Relaxed structures from a DFT study of interstitial H in GaN (P63mc)

They can include metastable forms, forms that only their symmetry keeps from distorting, and reference structures, such as a clean host or a free molecule. Many lattices were held, and may come from another functional.

A supercell with the defect (36 Ga, 1 H and 36 N atoms, charge -1), relaxed in r2SCAN:
73
Lattice="9.567 0 0 4.7835 8.2853 0 0 0 10.3854" pbc="T T T"
Ga 6.38 1.84 0
Ga 4.775 4.599 0.032
Ga 7.986 4.599 0.032
Ga 6.38 7.38 0.032
Ga 9.572 7.369 0
Ga 12.756 7.369 0
N 3.253 1.8 1.882
N 9.496 1.801 1.881
N 11.159 4.678 1.882
N 6.375 1.839 1.953
N 4.753 4.585 1.98
N 7.997 4.585 1.98
N 6.375 7.395 1.98
N 9.564 7.362 1.953
N 12.754 7.362 1.953
Ga 4.789 0.913 2.579
Ga 7.961 0.913 2.579
Ga 1.591 1.041 2.625
Ga 3.082 3.62 2.625
Ga 9.668 3.621 2.625
Ga 6.375 3.687 2.593
Ga 4.787 6.439 2.593
Ga 7.963 6.439 2.593
Ga 11.159 6.452 2.579
H 1.594 2.762 3.253
N 4.784 0.924 4.544
N 7.977 0.924 4.544
N 11.164 6.444 4.545
N 1.597 0.877 4.605
N 3.231 3.707 4.605
N 6.381 3.687 4.555
N 9.53 3.707 4.605
N 4.789 6.444 4.555
N 7.973 6.445 4.555
Ga 3.182 1.849 5.188
Ga 6.38 1.848 5.178
Ga 9.579 1.849 5.188
Ga 4.801 4.614 5.206
Ga 7.96 4.614 5.206
Ga 11.164 4.594 5.188
Ga 6.38 7.349 5.206
Ga 9.565 7.365 5.178
Ga 12.763 7.365 5.178
N 3.189 1.837 7.148
N 6.375 1.845 7.136
N 9.561 1.837 7.148
N 11.159 4.603 7.148
N 9.559 7.359 7.136
N 12.759 7.359 7.136
N 4.792 4.607 7.166
N 7.959 4.607 7.166
N 6.375 7.349 7.166
Ga 1.592 0.913 7.778
Ga 4.786 0.915 7.772
Ga 7.964 0.915 7.772
Ga 3.191 3.683 7.778
Ga 6.375 3.682 7.809
Ga 9.559 3.683 7.778
Ga 4.782 6.441 7.809
Ga 7.968 6.441 7.809
Ga 11.159 6.448 7.772
N 1.597 0.92 9.726
N 4.8 0.915 9.716
N 7.961 0.915 9.716
N 3.194 3.686 9.727
N 9.567 3.686 9.727
N 11.164 6.462 9.716
N 6.381 3.686 9.762
N 4.787 6.445 9.762
N 7.974 6.446 9.762
Ga 3.204 1.836 10.353
Ga 9.557 1.837 10.353
Ga 11.164 4.619 10.354

A supercell with the defect (96 Ga, 1 H and 96 N atoms, charge -1), relaxed in r2SCAN:
193
Lattice="12.756 0 0 6.378 11.047 0 0 0 15.5782" pbc="T T T"
Ga 6.378 1.841 0
Ga 9.568 1.84 0
Ga 4.769 4.595 0.025
Ga 7.974 4.602 0.01
Ga 11.177 4.595 0.025
Ga 6.377 7.366 0.01
Ga 9.57 7.366 0.01
Ga 12.758 7.365 0
Ga 15.945 7.365 0
Ga 7.973 10.145 0.025
Ga 11.163 10.128 0
Ga 14.351 10.127 0.001
Ga 17.54 10.128 0
N 3.262 1.8 1.884
N 12.683 1.799 1.885
N 14.351 4.686 1.884
N 6.391 1.84 1.954
N 9.553 1.84 1.954
N 4.75 4.583 1.975
N 7.972 4.6 1.963
N 11.195 4.582 1.975
N 6.375 7.366 1.964
N 9.569 7.366 1.964
N 12.749 7.375 1.954
N 15.951 7.376 1.954
N 11.168 10.115 1.954
N 14.35 10.126 1.957
N 17.532 10.114 1.954
N 7.972 10.166 1.976
Ga 4.798 0.911 2.581
Ga 7.972 0.922 2.596
Ga 11.145 0.911 2.581
Ga 1.594 1.046 2.629
Ga 3.081 3.62 2.626
Ga 12.864 3.62 2.628
Ga 6.359 3.684 2.595
Ga 9.586 3.684 2.595
Ga 4.775 6.426 2.595
Ga 7.972 6.444 2.597
Ga 11.169 6.426 2.595
Ga 14.35 6.461 2.581
Ga 6.389 9.221 2.595
Ga 9.555 9.221 2.595
Ga 12.753 9.204 2.596
Ga 15.946 9.204 2.596
H 1.593 2.761 3.253
N 4.782 0.922 4.547
N 11.163 0.922 4.547
N 14.351 6.442 4.547
N 1.595 0.873 4.61
N 7.973 0.921 4.555
N 3.23 3.706 4.606
N 6.385 3.684 4.556
N 9.561 3.683 4.556
N 12.715 3.706 4.609
N 4.788 6.45 4.556
N 7.973 6.445 4.557
N 11.158 6.45 4.556
N 6.376 9.2 4.556
N 9.57 9.2 4.556
N 12.757 9.206 4.555
N 15.945 9.206 4.555
Ga 3.179 1.847 5.191
Ga 6.374 1.843 5.187
Ga 9.571 1.843 5.188
Ga 12.766 1.847 5.192
Ga 4.802 4.613 5.206
Ga 7.973 4.602 5.19
Ga 11.143 4.614 5.207
Ga 14.351 4.592 5.191
Ga 6.377 7.366 5.19
Ga 9.569 7.366 5.19
Ga 12.757 7.361 5.187
Ga 15.945 7.361 5.188
Ga 7.973 10.106 5.207
Ga 11.159 10.13 5.187
Ga 14.351 10.127 5.189
Ga 17.543 10.13 5.188
N 6.377 1.841 7.149
N 9.566 1.841 7.149
N 12.754 7.364 7.149
N 15.945 7.364 7.149
N 11.16 10.125 7.149
N 14.349 10.126 7.147
N 17.539 10.125 7.149
N 3.19 1.839 7.157
N 12.752 1.839 7.157
N 4.794 4.609 7.167
N 7.971 4.604 7.151
N 11.149 4.609 7.168
N 14.349 4.605 7.157
N 6.378 7.363 7.151
N 9.565 7.364 7.151
N 7.972 10.113 7.168
Ga 1.593 0.916 7.782
Ga 4.782 0.92 7.786
Ga 7.971 0.92 7.783
Ga 11.16 0.92 7.787
Ga 3.191 3.684 7.782
Ga 6.381 3.682 7.792
Ga 9.562 3.682 7.792
Ga 12.751 3.684 7.782
Ga 4.785 6.447 7.792
Ga 7.972 6.444 7.79
Ga 11.158 6.447 7.792
Ga 14.35 6.444 7.786
Ga 6.376 9.202 7.792
Ga 9.568 9.202 7.793
Ga 12.755 9.205 7.783
Ga 15.944 9.205 7.783
N 1.595 0.919 9.742
N 4.787 0.92 9.744
N 7.973 0.92 9.741
N 11.159 0.919 9.744
N 3.192 3.684 9.742
N 6.382 3.683 9.748
N 9.564 3.683 9.748
N 12.754 3.684 9.742
N 4.786 6.448 9.748
N 7.973 6.445 9.75
N 11.16 6.448 9.748
N 14.351 6.448 9.744
N 6.377 9.203 9.748
N 9.569 9.204 9.749
N 12.757 9.207 9.741
N 15.945 9.207 9.741
Ga 3.19 1.842 10.377
Ga 6.38 1.842 10.383
Ga 9.565 1.842 10.383
Ga 12.756 1.842 10.377
Ga 4.785 4.604 10.382
Ga 7.973 4.604 10.393
Ga 11.161 4.604 10.382
Ga 14.351 4.604 10.377
Ga 6.379 7.365 10.393
Ga 9.567 7.365 10.393
Ga 12.755 7.367 10.383
Ga 15.947 7.367 10.383
Ga 7.973 10.126 10.383
Ga 11.163 10.125 10.383
Ga 14.351 10.127 10.381
Ga 17.539 10.125 10.383
N 3.191 1.839 12.33
N 6.381 1.844 12.336
N 9.562 1.844 12.336
N 12.753 1.839 12.33
N 4.786 4.604 12.336
N 7.972 4.603 12.348
N 11.157 4.604 12.336
N 14.35 4.605 12.33
N 6.378 7.364 12.348
N 9.566 7.364 12.348
N 12.751 7.366 12.336
N 15.949 7.366 12.336
N 7.972 10.122 12.336
N 11.16 10.121 12.336
N 14.35 10.126 12.337
N 17.54 10.121 12.336
Ga 1.593 0.919 12.972
Ga 4.788 0.917 12.969
Ga 7.972 0.92 12.982
Ga 11.155 0.917 12.969
Ga 3.189 3.683 12.971
Ga 6.375 3.683 12.989
Ga 9.569 3.683 12.989
Ga 12.754 3.682 12.971
Ga 4.783 6.441 12.989
Ga 7.972 6.444 12.992
Ga 11.161 6.441 12.989
Ga 14.35 6.45 12.969
Ga 6.38 9.207 12.989
Ga 9.564 9.207 12.989
Ga 12.755 9.205 12.982
Ga 15.945 9.205 12.982
N 1.595 0.922 14.916
N 4.8 0.912 14.911
N 7.973 0.92 14.934
N 11.146 0.912 14.911
N 3.19 3.683 14.915
N 6.375 3.685 14.943
N 9.572 3.685 14.943
N 12.757 3.683 14.915
N 4.784 6.44 14.943
N 7.974 6.445 14.945
N 11.163 6.44 14.943
N 14.351 6.463 14.911
N 6.383 9.209 14.943
N 9.564 9.209 14.944
N 12.757 9.207 14.934
N 15.945 9.207 14.934
Ga 3.203 1.835 15.549
Ga 12.744 1.835 15.55
Ga 14.351 4.618 15.549

A supercell with the defect (36 Ga, 1 H and 36 N atoms, charge -1), relaxed in HSE06 with r2SCAN's correction to the forces for the k-mesh:
73
Lattice="9.5511 0 0 4.7755 8.2715 0 0 0 10.3603" pbc="T T T"
Ga 4.767 4.591 0.03
Ga 7.972 4.592 0.03
Ga 6.369 7.367 0.03
N 3.246 1.797 1.879
N 6.364 1.836 1.949
N 9.482 1.798 1.878
N 11.14 4.669 1.879
N 9.548 7.35 1.949
N 12.732 7.35 1.949
N 4.747 4.578 1.975
N 7.982 4.578 1.975
N 6.364 7.379 1.975
Ga 4.781 0.912 2.572
Ga 7.948 0.912 2.572
Ga 1.589 1.035 2.618
Ga 3.079 3.615 2.618
Ga 9.651 3.615 2.618
Ga 6.365 3.681 2.586
Ga 4.779 6.428 2.586
Ga 7.951 6.428 2.586
Ga 11.14 6.441 2.572
H 1.592 2.758 3.264
N 4.776 0.922 4.534
N 7.964 0.922 4.534
N 6.37 3.681 4.545
N 4.781 6.434 4.545
N 7.959 6.434 4.545
N 11.146 6.433 4.534
N 1.594 0.875 4.595
N 3.227 3.702 4.595
N 9.513 3.702 4.595
Ga 3.175 1.846 5.172
Ga 6.369 1.845 5.165
Ga 9.563 1.846 5.172
Ga 4.793 4.606 5.192
Ga 7.946 4.606 5.192
Ga 11.145 4.585 5.172
Ga 6.369 7.337 5.192
Ga 9.549 7.352 5.165
Ga 12.741 7.352 5.165
N 3.183 1.834 7.131
N 6.365 1.842 7.12
N 9.546 1.834 7.131
N 4.784 4.599 7.15
N 7.945 4.599 7.149
N 11.14 4.596 7.131
N 6.365 7.337 7.149
N 9.543 7.347 7.12
N 12.738 7.347 7.12
Ga 1.589 0.912 7.758
Ga 4.778 0.914 7.752
Ga 7.952 0.914 7.752
Ga 3.186 3.677 7.758
Ga 6.365 3.676 7.788
Ga 9.544 3.677 7.758
Ga 4.774 6.431 7.788
Ga 7.955 6.431 7.788
Ga 11.14 6.437 7.752
N 1.594 0.919 9.703
N 4.791 0.914 9.694
N 7.949 0.914 9.694
N 3.189 3.68 9.703
N 6.37 3.68 9.739
N 9.552 3.68 9.703
N 4.779 6.435 9.739
N 7.961 6.435 9.738
N 11.145 6.451 9.694
Ga 3.197 1.833 10.328
Ga 9.541 1.834 10.328
Ga 11.145 4.611 10.328
Ga 6.37 1.837 10.359
Ga 9.556 7.356 10.359
Ga 12.734 7.356 10.359

A supercell with the defect (36 Ga, 1 H and 36 N atoms, charge -1), relaxed in PBEsol with r2SCAN's correction to the forces for the k-mesh:
73
Lattice="9.5416 0 0 4.7708 8.2633 0 0 0 10.3637" pbc="T T T"
Ga 6.364 1.836 0
Ga 4.763 4.587 0.031
Ga 7.965 4.587 0.031
Ga 9.547 7.35 0
Ga 12.721 7.35 0
Ga 6.363 7.361 0.031
N 3.242 1.796 1.878
N 6.358 1.834 1.949
N 9.474 1.797 1.878
N 11.129 4.662 1.878
N 9.538 7.342 1.948
N 12.72 7.342 1.949
N 4.741 4.572 1.975
N 7.975 4.572 1.975
N 6.358 7.374 1.975
Ga 4.776 0.911 2.574
Ga 7.94 0.911 2.574
Ga 1.587 1.031 2.62
Ga 3.078 3.613 2.619
Ga 9.638 3.613 2.619
Ga 6.358 3.678 2.588
Ga 4.774 6.421 2.588
Ga 7.942 6.421 2.588
Ga 11.129 6.434 2.574
H 1.591 2.755 3.282
N 4.771 0.922 4.533
N 7.957 0.922 4.533
N 6.364 3.678 4.544
N 4.776 6.428 4.544
N 7.951 6.428 4.544
N 11.135 6.427 4.534
N 1.593 0.872 4.595
N 3.225 3.699 4.594
N 9.503 3.699 4.595
Ga 3.172 1.845 5.174
Ga 6.363 1.844 5.167
Ga 9.555 1.845 5.174
Ga 4.791 4.603 5.197
Ga 7.937 4.603 5.197
Ga 11.135 4.58 5.173
Ga 6.363 7.328 5.198
Ga 9.54 7.345 5.167
Ga 12.729 7.345 5.167
N 3.18 1.832 7.131
N 6.358 1.841 7.12
N 9.536 1.832 7.131
N 11.129 4.591 7.131
N 9.533 7.339 7.12
N 12.725 7.339 7.12
N 4.779 4.595 7.152
N 7.936 4.595 7.152
N 6.358 7.329 7.152
Ga 1.587 0.91 7.76
Ga 4.773 0.913 7.755
Ga 7.943 0.913 7.755
Ga 3.182 3.673 7.761
Ga 6.358 3.671 7.794
Ga 9.534 3.673 7.76
Ga 4.769 6.424 7.794
Ga 7.948 6.424 7.794
Ga 11.129 6.431 7.755
N 1.593 0.918 9.705
N 4.787 0.913 9.695
N 7.941 0.913 9.695
N 3.186 3.676 9.705
N 6.364 3.677 9.742
N 9.542 3.677 9.705
N 4.775 6.429 9.742
N 7.953 6.429 9.742
N 11.135 6.445 9.695
Ga 3.195 1.832 10.331
Ga 9.532 1.832 10.331
Ga 11.135 4.607 10.331
